Relaxed structures: Ca2Au2AsSb

In Ca2Au2AsSb, every Ca atom was replaced by Mg, Sr, Cd or Ba. Each began in the structure of Ca2Au2AsSb, and the atoms and the lattice relaxed within its symmetry.

Ca2Au2AsSb (P3m1), relaxed in PBEsol (Quantum ESPRESSO) (doubtful):
{"group": "P3m1", "cell": {"a": 4.522, "c": 7.684}, "sites": [["As", "1a", 0, 0, 0.269], ["Au", "1a", 0, 0, 0.6967], ["Au", "1c", "2/3", "1/3", 0.2121], ["Ca", "1b", "1/3", "2/3", 0.4804], ["Ca", "1b", "1/3", "2/3", 0.9991], ["Sb", "1c", "2/3", "1/3", 0.768]]}

Sr2Au2AsSb (P3m1), held on the lattice of Ca2Au2AsSb, relaxed in PBEsol (Quantum ESPRESSO) (doubtful):
{"group": "P3m1", "cell": {"a": 4.522, "c": 7.683}, "sites": [["As", "1a", 0, 0, 0.257], ["Au", "1a", 0, 0, 0.7136], ["Au", "1c", "2/3", "1/3", 0.2224], ["Sb", "1c", "2/3", "1/3", 0.7574], ["Sr", "1b", "1/3", "2/3", 0.4782], ["Sr", "1b", "1/3", "2/3", 0.9968]]}
